Relaxed structures: RhSbO4

Films of RhSbO4 with (010) faces were cut to different thicknesses. Each has the bulk's composition, and bare surfaces. Indices refer to the conventional cell of the ordered crystal (P21/c). The in-plane lattice was held at the bulk's, and all atoms relaxed.

RhSbO4 (P21/c), relaxed in PBEsol:
{"group": "P2_1/c", "cell": {"a": 5.58, "b": 4.586, "c": 5.634, "beta": 112.32}, "sites": [["O", "4e", 0.1698, 0.7209, 0.8342], ["O", "4e", 0.3358, 0.2126, 0.1656], ["Rh", "2a", 0, 0, 0], ["Sb", "2d", 0.5, 0, 0.5]]}

RhSbO4 (P21/c), relaxed in r2SCAN+rVV10:
{"group": "P2_1/c", "cell": {"a": 5.537, "b": 4.633, "c": 5.601, "beta": 111.96}, "sites": [["O", "4e", 0.161, 0.6923, 0.8509], ["O", "4e", 0.3495, 0.1981, 0.1604], ["Rh", "2a", 0, 0, 0], ["Sb", "2d", 0.5, 0, 0.5]]}

The (010) surface of RhSbO4 (P21/c), 4.6 Å film, relaxed in HSE06:
12
Lattice="5.5939 -0.0002 0 -2.1034 5.1164 0 0 0 17.3197" pbc="T T F"
O 2.782 3.782 6.502
O 1.047 1.133 6.565
Sb 1.934 2.463 7.573
Rh 3.48 5.085 7.8
O 3.534 1.48 8.247
O -0.56 3.963 8.331
O 2.237 3.963 8.989
O 0.737 1.48 9.072
Rh 0.683 5.086 9.52
Sb -0.863 2.463 9.747
O 3.844 1.133 10.755
O -0.015 3.782 10.818

The (010) surface of RhSbO4 (P21/c), 4.6 Å film, relaxed in PBEsol:
12
Lattice="5.6337 -0.0003 0 -2.1185 5.1625 0 0 0 17.3197" pbc="T T F"
O 2.824 3.849 6.516
O 1.001 1.119 6.563
Sb 1.926 2.484 7.568
Rh 3.501 5.134 7.825
O 3.568 1.427 8.198
O -0.516 4.055 8.285
O 2.3 4.055 9.035
O 0.751 1.427 9.122
Rh 0.684 5.134 9.495
Sb -0.891 2.484 9.751
O 3.818 1.119 10.757
O 0.007 3.849 10.803

The (010) surface of RhSbO4 (P21/c), 4.6 Å film, relaxed in r2SCAN:
12
Lattice="5.6132 0.0133 0 -2.0982 5.138 0 0 0 17.3197" pbc="T T F"
O 2.795 3.826 6.503
O 1.032 1.137 6.561
Sb 1.933 2.482 7.57
Rh 3.498 5.122 7.815
O 3.566 1.473 8.211
O -0.521 3.99 8.296
O 2.285 3.997 9.024
O 0.759 1.466 9.108
Rh 0.692 5.115 9.505
Sb -0.873 2.475 9.75
O 3.838 1.143 10.759
O -0.012 3.82 10.817

The (010) surface of RhSbO4 (P21/c), 4.6 Å film, relaxed in r2SCAN+rVV10:
12
Lattice="5.599 0.0201 0 -2.0867 5.1263 0 0 0 17.3197" pbc="T T F"
O 2.779 3.835 6.512
O 1.018 1.141 6.57
Sb 1.932 2.48 7.575
Rh 3.492 5.119 7.827
O 3.577 1.463 8.196
O -0.505 3.974 8.281
O 2.294 3.984 9.039
O 0.778 1.453 9.124
Rh 0.693 5.109 9.493
Sb -0.868 2.47 9.744
O 3.818 1.151 10.75
O -0.021 3.825 10.808

The (010) surface of RhSbO4 (P21/c), 6.9 Å film, relaxed in HSE06:
18
Lattice="5.5939 -0.0002 0 -2.1034 5.1164 0 0 0 19.6132" pbc="T T F"
O 1.476 0.891 6.542
O 3.264 3.417 6.537
Sb 1.848 2.512 7.469
Rh 3.48 5.106 7.538
O 1.779 4.297 8.328
O 0.138 1.874 8.388
O 2.982 1.767 8.89
O -0.999 4.354 8.964
Rh 2.797 0 9.807
Sb -1.052 2.558 9.807
O 4.489 0.762 10.649
O 0.508 3.349 10.723
O 3.353 3.243 11.225
O 1.712 0.82 11.286
Rh 0.011 0.01 12.075
Sb 1.642 2.604 12.145
O 0.227 1.699 13.076
O 2.014 4.225 13.071

The (010) surface of RhSbO4 (P21/c), 6.9 Å film, relaxed in PBEsol:
18
Lattice="5.6337 -0.0003 0 -2.1185 5.1625 0 0 0 19.6132" pbc="T T F"
O 1.347 0.949 6.498
O 3.2 3.587 6.497
Sb 1.84 2.563 7.482
Rh -2.106 5.159 7.616
O 0.305 1.741 8.629
O 2.035 4.246 8.635
O 3.169 1.642 8.695
O -0.737 4.276 8.687
Rh 2.817 0 9.807
Sb -1.059 2.581 9.807
O 4.252 0.886 10.926
O 0.347 3.52 10.919
O 1.48 0.916 10.978
O 3.21 3.422 10.984
Rh 5.622 0.003 11.997
Sb 1.675 2.599 12.132
O 0.316 1.575 13.117
O 2.169 4.213 13.115

The (010) surface of RhSbO4 (P21/c), 6.9 Å film, relaxed in r2SCAN+rVV10:
18
Lattice="5.599 0.0201 0 -2.0867 5.1263 0 0 0 19.6132" pbc="T T F"
O 1.54 0.841 6.58
O 3.354 3.397 6.587
Sb 1.845 2.53 7.458
Rh 3.509 5.126 7.534
O 1.743 4.379 8.248
O 0.082 1.902 8.317
O 2.916 1.836 8.968
O -1.043 4.418 9.045
Rh 2.8 0.01 9.807
Sb -1.043 2.563 9.807
O 4.556 0.729 10.568
O 0.596 3.311 10.645
O 3.43 3.244 11.296
O 1.77 0.767 11.365
Rh 0.004 0.021 12.079
Sb 1.667 2.616 12.156
O 0.158 1.75 13.026
O 1.973 4.305 13.033

The (010) surface of RhSbO4 (P21/c), 9.2 Å film, relaxed in HSE06:
24
Lattice="5.5939 -0.0002 0 -2.1034 5.1164 0 0 0 21.9067" pbc="T T F"
O 1.508 0.869 6.53
O 3.287 3.397 6.526
Sb 1.871 2.495 7.457
Rh -2.086 5.086 7.523
O 1.803 4.288 8.317
O 0.156 1.854 8.357
O 2.983 1.765 8.898
O -0.973 4.322 8.948
Sb -1.011 2.534 9.788
Rh 0.707 5.097 9.794
O 4.452 0.797 10.664
O 0.549 3.31 10.722
O 1.655 0.797 11.243
O 3.346 3.31 11.185
Sb 1.786 2.534 12.119
Rh -2.09 5.097 12.113
O 0.186 1.765 13.009
O 1.824 4.322 12.959
O 2.953 1.854 13.55
O -0.994 4.288 13.59
Sb -0.926 2.496 14.449
Rh 0.711 5.086 14.383
O 4.305 0.869 15.377
O 0.49 3.397 15.381

The (010) surface of RhSbO4 (P21/c), 9.2 Å film, relaxed in PBEsol:
24
Lattice="5.6337 -0.0003 0 -2.1185 5.1625 0 0 0 21.9067" pbc="T T F"
O 1.373 0.915 6.505
O 3.228 3.548 6.511
Sb 1.83 2.557 7.471
Rh -2.097 5.143 7.609
O 0.286 1.731 8.596
O 2.005 4.264 8.603
O 3.114 1.67 8.749
O -0.756 4.26 8.717
Sb -1.046 2.553 9.813
Rh 0.695 5.153 9.808
O 4.287 0.882 10.871
O 0.42 3.461 10.858
O 1.471 0.882 11.035
O 3.237 3.461 11.049
Sb 1.771 2.552 12.094
Rh 3.512 5.152 12.098
O 0.297 1.67 13.158
O 2.06 4.26 13.19
O 3.103 1.731 13.31
O -0.812 4.264 13.303
Rh 0.72 5.142 14.297
Sb -0.987 2.557 14.436
O 4.19 0.915 15.402
O 0.411 3.548 15.395

The (010) surface of RhSbO4 (P21/c), 9.2 Å film, relaxed in r2SCAN:
24
Lattice="5.6132 0.0133 0 -2.0982 5.138 0 0 0 21.9067" pbc="T T F"
O 1.558 0.836 6.543
O 3.365 3.396 6.549
Sb 1.874 2.517 7.434
Rh -2.07 5.101 7.512
O 0.123 1.881 8.304
O 1.788 4.356 8.258
O 2.953 1.812 8.931
O -1.014 4.381 9.007
Sb -1.013 2.54 9.781
Rh 0.72 5.124 9.783
O 4.503 0.784 10.623
O 0.592 3.304 10.676
O 3.398 3.31 11.231
O 1.696 0.777 11.284
Sb 1.794 2.547 12.125
Rh -2.087 5.117 12.124
O 1.792 4.388 12.9
O 0.146 1.805 12.976
O 2.93 1.888 13.602
O -1.018 4.35 13.649
Rh 0.736 5.107 14.395
Sb -0.933 2.511 14.473
O 4.365 0.843 15.364
O 0.559 3.389 15.358

The (010) surface of RhSbO4 (P21/c), 9.2 Å film, relaxed in r2SCAN+rVV10:
24
Lattice="5.599 0.0201 0 -2.0867 5.1263 0 0 0 21.9067" pbc="T T F"
O 1.57 0.825 6.56
O 3.379 3.384 6.569
Sb 1.871 2.516 7.439
Rh -2.058 5.089 7.518
O 1.779 4.362 8.25
O 0.111 1.884 8.293
O 2.929 1.823 8.954
O -1.02 4.385 9.029
Sb -1.008 2.534 9.783
Rh 0.723 5.116 9.785
O 4.504 0.777 10.609
O 0.609 3.29 10.66
O 3.408 3.3 11.247
O 1.704 0.767 11.298
Sb 1.791 2.544 12.123
Rh -2.076 5.106 12.122
O 1.779 4.395 12.878
O 0.129 1.812 12.952
O 2.911 1.894 13.614
O -1.02 4.352 13.657
Rh 0.741 5.099 14.388
Sb -0.928 2.506 14.468
O 4.369 0.835 15.347
O 0.579 3.374 15.338
